Crystal record: Sr4PdPb (Pmn21)

The starting structure is that of Sr2Pb (Pnma), with half of the Pb replaced by Pd in one ordered arrangement.

The DFT code relaxed the cell in PBE, with the DFT code's soft PAW datasets, plane waves to 420 eV, Gaussian smearing of 0.1 eV. That geometry also served for r2SCAN. A copy was also relaxed with the machine-learned potential PET-OMAD-S.

Computing times, on virtual CPUs of a shared Intel Xeon (Granite Rapids) server
Method | k-points | One run
PBE | 6×4×3 | 1.7 min on 1 CPU
r2SCAN | 6×4×3 | 7.4 min on 1 CPU
PET-OMAD-S | n/a | under 1 s on 1 CPU
One run is the wall time to compute the 12-atom cell from scratch, at fixed geometry with those k-points, plus any analysis of its bands, orbitals and charges, which differs between methods.

The density of states is a broadened average over interpolated bands, and can be 20% or more from the value at the Fermi level itself.

data_Sr4PdPb
_symmetry_space_group_name_H-M 'Pmn21'
_symmetry_Int_Tables_number 31
_cell_length_a 5.344
_cell_length_b 8.324
_cell_length_c 10.056
_cell_angle_alpha 90
_cell_angle_beta 90
_cell_angle_gamma 90
loop_
_atom_site_label
_atom_site_fract_x
_atom_site_fract_y
_atom_site_fract_z
Sr1 0 0.2404 0.1552
Sr2 0 0.7325 0.3256
Sr3 0 0.0735 0.5794
Sr4 0 0.6477 0.9233
Pd1 0 0.0206 0.9031
Pb1 0 0.4826 0.6134

Property | PBE | PET-OMAD-S | r2SCAN
Formation energy (eV/atom) | −0.451 | −0.443 | n/a
Volume per atom (Å³) | 37.28 | 34.83 | n/a
Bulk modulus (GPa) | n/a | 24 | n/a
Density of states within 0.4 eV of E_F (states/eV per atom) | 0.60 | n/a | 0.52

It has no band gap in PBE.

At 0 K, PET-OMAD-S finds no imaginary vibration in a supercell of 48 atoms.